Relaxed structures: Y2RuNi

In Y2RuNi, one Y atom in 16 was replaced by Ca, La or Ta. All runs used one cell of 32 atoms, in which the atoms and the lattice relaxed.

Y2RuNi (P4/mmm), relaxed in r2SCAN+rVV10+SOC:
{"group": "P4/mmm", "cell": {"a": 3.387, "c": 6.668}, "sites": [["Ni", "1c", 0.5, 0.5, 0], ["Ru", "1d", 0.5, 0.5, 0.5], ["Y", "2g", 0, 0, 0.2508]]}

Y2RuNi (P4/mmm), relaxed in HSE12s:
{"group": "P4/mmm", "cell": {"a": 3.403, "c": 6.674}, "sites": [["Ni", "1c", 0.5, 0.5, 0], ["Ru", "1d", 0.5, 0.5, 0.5], ["Y", "2g", 0, 0, 0.2536]]}

Ca substituting for Y in Y2RuNi (P4/mmm), 1 in 16, relaxed in r2SCAN:
{"group": "I4mm", "cell": {"a": 9.629, "c": 13.349}, "sites": [["Ca", "2a", 0, 0, 0.1222], ["Ni", "8d", 0, 0.2499, 0.5005], ["Ni", "8d", 0, 0.2559, 0.9972], ["Ru", "8d", 0, 0.2494, 0.7501], ["Ru", "8d", 0, 0.2536, 0.2523], ["Y", "2a", 0, 0, 0.3709], ["Y", "2a", 0, 0, 0.6248], ["Y", "2a", 0, 0, 0.8749], ["Y", "4b", 0, 0.5, 0.1264], ["Y", "4b", 0, 0.5, 0.3749], ["Y", "8c", 0.248, 0.248, 0.1263], ["Y", "8c", 0.2499, 0.2499, 0.3748]]}

Ca substituting for Y in Y2RuNi (P4/mmm), 1 in 16, relaxed in PBEsol:
{"group": "I4mm", "cell": {"a": 9.516, "c": 13.238}, "sites": [["Ca", "2a", 0, 0, 0.1219], ["Ni", "8d", 0, 0.2499, 0.5005], ["Ni", "8d", 0, 0.2563, 0.997], ["Ru", "8d", 0, 0.2494, 0.7501], ["Ru", "8d", 0, 0.2536, 0.2524], ["Y", "2a", 0, 0, 0.3713], ["Y", "2a", 0, 0, 0.6247], ["Y", "2a", 0, 0, 0.8751], ["Y", "4b", 0, 0.5, 0.1262], ["Y", "4b", 0, 0.5, 0.375], ["Y", "8c", 0.2479, 0.2479, 0.1262], ["Y", "8c", 0.2499, 0.2499, 0.375]]}

Ca substituting for Y in Y2RuNi (P4/mmm), 1 in 16, relaxed in r2SCAN+rVV10+SOC:
{"group": "I4mm", "cell": {"a": 9.59, "c": 13.292}, "sites": [["Ca", "2a", 0, 0, 0.1221], ["Ni", "8d", 0, 0.2499, 0.5005], ["Ni", "8d", 0, 0.2557, 0.9973], ["Ru", "8d", 0, 0.2495, 0.7501], ["Ru", "8d", 0, 0.2534, 0.2522], ["Y", "2a", 0, 0, 0.3713], ["Y", "2a", 0, 0, 0.6247], ["Y", "2a", 0, 0, 0.8753], ["Y", "4b", 0, 0.5, 0.1262], ["Y", "4b", 0, 0.5, 0.3751], ["Y", "8c", 0.2479, 0.2479, 0.126], ["Y", "8c", 0.2499, 0.2499, 0.375]]}

Ca substituting for Y in Y2RuNi (P4/mmm), 1 in 16, relaxed in HSE06:
{"group": "I4mm", "cell": {"a": 9.633, "c": 13.329}, "sites": [["Ca", "2a", 0, 0, 0.1224], ["Ni", "8d", 0, 0.2498, 0.5005], ["Ni", "8d", 0, 0.256, 0.997], ["Ru", "8d", 0, 0.2495, 0.7501], ["Ru", "8d", 0, 0.2539, 0.2523], ["Y", "2a", 0, 0, 0.3696], ["Y", "2a", 0, 0, 0.6257], ["Y", "2a", 0, 0, 0.8737], ["Y", "4b", 0, 0.5, 0.1275], ["Y", "4b", 0, 0.5, 0.3742], ["Y", "8c", 0.2481, 0.2481, 0.1273], ["Y", "8c", 0.2498, 0.2498, 0.374]]}

Ca substituting for Y in Y2RuNi (P4/mmm), 1 in 16, relaxed in HSE12s:
{"group": "I4mm", "cell": {"a": 9.63, "c": 13.33}, "sites": [["Ca", "2a", 0, 0, 0.1225], ["Ni", "8d", 0, 0.2498, 0.5005], ["Ni", "8d", 0, 0.256, 0.997], ["Ru", "8d", 0, 0.2495, 0.7502], ["Ru", "8d", 0, 0.2539, 0.2523], ["Y", "2a", 0, 0, 0.3693], ["Y", "2a", 0, 0, 0.6258], ["Y", "2a", 0, 0, 0.8734], ["Y", "4b", 0, 0.5, 0.1277], ["Y", "4b", 0, 0.5, 0.3741], ["Y", "8c", 0.2481, 0.2481, 0.1275], ["Y", "8c", 0.2498, 0.2498, 0.3738]]}

La substituting for Y in Y2RuNi (P4/mmm), 1 in 16, relaxed in r2SCAN:
{"group": "I4mm", "cell": {"a": 9.636, "c": 13.453}, "sites": [["La", "2a", 0, 0, 0.124], ["Ni", "8d", 0, 0.2496, 0.5002], ["Ni", "8d", 0, 0.2546, 0.9988], ["Ru", "8d", 0, 0.2496, 0.75], ["Ru", "8d", 0, 0.2506, 0.2508], ["Y", "2a", 0, 0, 0.3765], ["Y", "2a", 0, 0, 0.6252], ["Y", "2a", 0, 0, 0.8723], ["Y", "4b", 0, 0.5, 0.1262], ["Y", "4b", 0, 0.5, 0.3746], ["Y", "8c", 0.2475, 0.2475, 0.6259], ["Y", "8c", 0.2499, 0.2499, 0.8744]]}

La substituting for Y in Y2RuNi (P4/mmm), 1 in 16, relaxed in PBEsol:
{"group": "I4mm", "cell": {"a": 9.509, "c": 13.369}, "sites": [["La", "2a", 0, 0, 0.1242], ["Ni", "8d", 0, 0.2497, 0.5001], ["Ni", "8d", 0, 0.2539, 0.9992], ["Ru", "8d", 0, 0.2496, 0.75], ["Ru", "8d", 0, 0.25, 0.2505], ["Y", "2a", 0, 0, 0.3768], ["Y", "2a", 0, 0, 0.6252], ["Y", "2a", 0, 0, 0.8728], ["Y", "4b", 0, 0.5, 0.1261], ["Y", "4b", 0, 0.5, 0.3747], ["Y", "8c", 0.2476, 0.2476, 0.6256], ["Y", "8c", 0.2499, 0.2499, 0.8744]]}

La substituting for Y in Y2RuNi (P4/mmm), 1 in 16, relaxed in r2SCAN+rVV10+SOC:
{"group": "I4mm", "cell": {"a": 9.597, "c": 13.396}, "sites": [["La", "2a", 0, 0, 0.1237], ["Ni", "8d", 0, 0.2496, 0.5002], ["Ni", "8d", 0, 0.2543, 0.9989], ["Ru", "8d", 0, 0.2497, 0.75], ["Ru", "8d", 0, 0.2505, 0.2507], ["Y", "2a", 0, 0, 0.3767], ["Y", "2a", 0, 0, 0.625], ["Y", "2a", 0, 0, 0.8727], ["Y", "4b", 0, 0.5, 0.126], ["Y", "4b", 0, 0.5, 0.3748], ["Y", "8c", 0.2476, 0.2476, 0.6256], ["Y", "8c", 0.2499, 0.2499, 0.8746]]}

La substituting for Y in Y2RuNi (P4/mmm), 1 in 16, relaxed in HSE06:
{"group": "I4mm", "cell": {"a": 9.652, "c": 13.402}, "sites": [["La", "2a", 0, 0, 0.1228], ["Ni", "8d", 0, 0.2496, 0.5003], ["Ni", "8d", 0, 0.2549, 0.9987], ["Ru", "8d", 0, 0.2497, 0.7502], ["Ru", "8d", 0, 0.2512, 0.2509], ["Y", "2a", 0, 0, 0.3748], ["Y", "2a", 0, 0, 0.6257], ["Y", "2a", 0, 0, 0.8707], ["Y", "4b", 0, 0.5, 0.1273], ["Y", "4b", 0, 0.5, 0.3738], ["Y", "8c", 0.2475, 0.2475, 0.6272], ["Y", "8c", 0.2499, 0.2499, 0.8737]]}

La substituting for Y in Y2RuNi (P4/mmm), 1 in 16, relaxed in HSE12s:
{"group": "I4mm", "cell": {"a": 9.654, "c": 13.397}, "sites": [["La", "2a", 0, 0, 0.1223], ["Ni", "8d", 0, 0.2497, 0.5004], ["Ni", "8d", 0, 0.2553, 0.9983], ["Ru", "8d", 0, 0.2497, 0.7503], ["Ru", "8d", 0, 0.2515, 0.2511], ["Y", "2a", 0, 0, 0.3744], ["Y", "2a", 0, 0, 0.6259], ["Y", "2a", 0, 0, 0.8703], ["Y", "4b", 0, 0.5, 0.1276], ["Y", "4b", 0, 0.5, 0.3737], ["Y", "8c", 0.2475, 0.2475, 0.6275], ["Y", "8c", 0.2499, 0.2499, 0.8736]]}

Ta substituting for Y in Y2RuNi (P4/mmm), 1 in 16, relaxed in r2SCAN:
{"group": "I4mm", "cell": {"a": 9.524, "c": 13.49}, "sites": [["Ni", "8d", 0, 0.22, 0.0126], ["Ni", "8d", 0, 0.2477, 0.4984], ["Ru", "8d", 0, 0.238, 0.2427], ["Ru", "8d", 0, 0.2521, 0.7483], ["Ta", "2a", 0, 0, 0.1344], ["Y", "2a", 0, 0, 0.3753], ["Y", "2a", 0, 0, 0.6269], ["Y", "2a", 0, 0, 0.8751], ["Y", "4b", 0, 0.5, 0.1226], ["Y", "4b", 0, 0.5, 0.3726], ["Y", "8c", 0.2491, 0.2491, 0.1239], ["Y", "8c", 0.2492, 0.2492, 0.8735]]}

Ta substituting for Y in Y2RuNi (P4/mmm), 1 in 16, relaxed in PBEsol:
{"group": "I4mm", "cell": {"a": 9.409, "c": 13.404}, "sites": [["Ni", "8d", 0, 0.22, 0.0125], ["Ni", "8d", 0, 0.2478, 0.4982], ["Ru", "8d", 0, 0.2389, 0.243], ["Ru", "8d", 0, 0.2523, 0.7484], ["Ta", "2a", 0, 0, 0.1346], ["Y", "2a", 0, 0, 0.3754], ["Y", "2a", 0, 0, 0.6264], ["Y", "2a", 0, 0, 0.8748], ["Y", "4b", 0, 0.5, 0.1223], ["Y", "4b", 0, 0.5, 0.3727], ["Y", "8c", 0.2491, 0.2491, 0.8738], ["Y", "8c", 0.2495, 0.2495, 0.1238]]}

Ta substituting for Y in Y2RuNi (P4/mmm), 1 in 16, relaxed in r2SCAN+rVV10+SOC:
{"group": "I4mm", "cell": {"a": 9.488, "c": 13.421}, "sites": [["Ni", "8d", 0, 0.2208, 0.0121], ["Ni", "8d", 0, 0.2478, 0.4985], ["Ru", "8d", 0, 0.2382, 0.2429], ["Ru", "8d", 0, 0.2521, 0.7484], ["Ta", "2a", 0, 0, 0.1339], ["Y", "2a", 0, 0, 0.3755], ["Y", "2a", 0, 0, 0.6266], ["Y", "2a", 0, 0, 0.8752], ["Y", "4b", 0, 0.5, 0.1224], ["Y", "4b", 0, 0.5, 0.3731], ["Y", "8c", 0.2492, 0.2492, 0.1237], ["Y", "8c", 0.2493, 0.2493, 0.8738]]}

Ta substituting for Y in Y2RuNi (P4/mmm), 1 in 16, relaxed in HSE06:
{"group": "I4mm", "cell": {"a": 9.549, "c": 13.396}, "sites": [["Ni", "8d", 0, 0.2229, 0.0117], ["Ni", "8d", 0, 0.2489, 0.4985], ["Ru", "8d", 0, 0.2376, 0.2432], ["Ru", "8d", 0, 0.2519, 0.7484], ["Ta", "2a", 0, 0, 0.1362], ["Y", "2a", 0, 0, 0.3757], ["Y", "2a", 0, 0, 0.6283], ["Y", "2a", 0, 0, 0.8757], ["Y", "4b", 0, 0.5, 0.1237], ["Y", "4b", 0, 0.5, 0.3716], ["Y", "8c", 0.2488, 0.2488, 0.1243], ["Y", "8c", 0.2493, 0.2493, 0.8724]]}

Ta substituting for Y in Y2RuNi (P4/mmm), 1 in 16, relaxed in HSE12s:
{"group": "I4mm", "cell": {"a": 9.552, "c": 13.374}, "sites": [["Ni", "8d", 0, 0.2235, 0.0118], ["Ni", "8d", 0, 0.2492, 0.4984], ["Ru", "8d", 0, 0.2373, 0.2432], ["Ru", "8d", 0, 0.2518, 0.7482], ["Ta", "2a", 0, 0, 0.137], ["Y", "2a", 0, 0, 0.3761], ["Y", "2a", 0, 0, 0.6286], ["Y", "2a", 0, 0, 0.8761], ["Y", "4b", 0, 0.5, 0.1237], ["Y", "4b", 0, 0.5, 0.3713], ["Y", "8c", 0.2487, 0.2487, 0.1243], ["Y", "8c", 0.2492, 0.2492, 0.8721]]}
